SnSi3O8 (P3m1)

SnSi3O8 was derived from GeSi3O8 (P3m1; itself made from SiO2 by substitution) by replacing Ge by Sn.

How was it computed?
Our DFT code relaxed the cell in PBEsol, with our DFT code's soft PAW datasets, plane waves to 420 eV, Gaussian smearing of 0.02 eV. That geometry also served for the hybrid HSE06 (our DFT code). A copy was also relaxed with the machine-learned potential SevenNet-l3i5.

Computing times, on virtual CPUs of a shared Intel Xeon (Granite Rapids) server
Method | k-points | One run
PBEsol (our DFT code) | 6×6×3 | 56 s on 1 CPU
r2SCAN+rVV10 (our DFT code) | 6×6×3 | 51 s on 1 CPU
HSE06 (our DFT code) | 3×3×2 | 83 s on 1 CPU
SevenNet-l3i5 | n/a | under 1 s on 1 CPU
One run is the wall time to compute the 12-atom cell from scratch, at fixed geometry with those k-points, plus any analysis of its bands, orbitals and charges, which differs between methods.

A machine-learned potential finds that this structure, once disturbed, distorts and gains at least 82 meV per atom.

What does the calculation predict?
Property | Method and value
Band gap (eV) | PBEsol gives 3.22, HSE06 gives 5.05
Formation energy (eV/atom) | PBEsol gives −2.377, SevenNet-l3i5 gives −2.334
Volume per atom (Å³) | PBEsol gives 19.50, SevenNet-l3i5 gives 19.77
Harmonic-mean electron mass (m_e) | PBEsol gives 0.773
Harmonic-mean hole mass (m_e) | PBEsol gives 2.08

In PBEsol the gap is direct; the valence edge is mainly O p; the conduction edge is mainly Sn s and O s. Local-orbital PBEsol in the program SIESTA disagrees on the harmonic-mean electron mass, giving 1.157 m_e.

What is known of its stability?
At 0 K, PBEsol finds it unstable, with imaginary vibration at the zone centre (down to 194i cm⁻¹).

Where are the atoms?
The crystal is trigonal (P3m1). Its primitive cell in POSCAR format:
SnSi3O8
1.0
5.4341 0 0
-2.717 4.706 0
0 0 9.1488
O Si Sn
8 3 1
Direct
0.9994 0.4997 0.9896
0.5087 0.0175 0.5229
0.5087 0.4913 0.5229
0.5003 0.4997 0.9896
0.6667 0.3333 0.7598
0.3333 0.6667 0.218
0.9825 0.4913 0.5229
0.5003 0.0006 0.9896
0.6667 0.3333 0.935
0.3333 0.6667 0.041
0.6667 0.3333 0.5834
0.3333 0.6667 0.4256